Sn2Si3C4Ge (R3m)

The starting structure is that of SiC (R3m), with 1/5 of the C replaced by Ge and 2/5 of the Si replaced by Sn in one ordered arrangement.

VASP relaxed the cell in rev-vdW-DF2, with PBE PAW potentials (C, Si, Ge_d, Sn_d), a 520 eV cutoff, Gaussian smearing of 0.1 eV.

Computing times, on virtual CPUs of a shared server
Method | k-points | One run
rev-vdW-DF2 (VASP) | 10×10×10 | 2.3 min on 8 CPUs
revTPSS (VASP) | 10×10×10 | 17 min on 8 CPUs
One run is the wall time to compute the 10-atom cell from scratch, at fixed geometry with those k-points, plus any analysis of its bands, orbitals and charges, which differs between methods.

A machine-learned potential finds that this structure, once disturbed, distorts and gains at least 22 meV per atom. The density of states is a broadened average over interpolated bands, and can be 20% or more from the value at the Fermi level itself. The formation energy's elemental references include diamond-cubic C.

Property | rev-vdW-DF2
Formation energy (eV/atom) | 0.244
Volume per atom (Å³) | 14.83
Density of states at E_F (states/eV per atom) | 0.18

It has no band gap in rev-vdW-DF2, and the states at the Fermi level are mainly C p, Sn p and Ge p.

In rev-vdW-DF2 it is unstable against its elements.

Trigonal, R3m (No. 160, hexagonal axes), with a = 3.186 Å, c = 50.611 Å
C 3a (0, 0, 0.8785), 3a (0, 0, 0.5936), 3a (0, 0, 0.1492), 3a (0, 0, 0.9762)
Si 3a (0, 0, 0.9154), 3a (0, 0, 0.6318), 3a (0, 0, 0.4705)
Ge 3a (0, 0, 0.4211)
Sn 3a (0, 0, 0.1927), 3a (0, 0, 0.0212)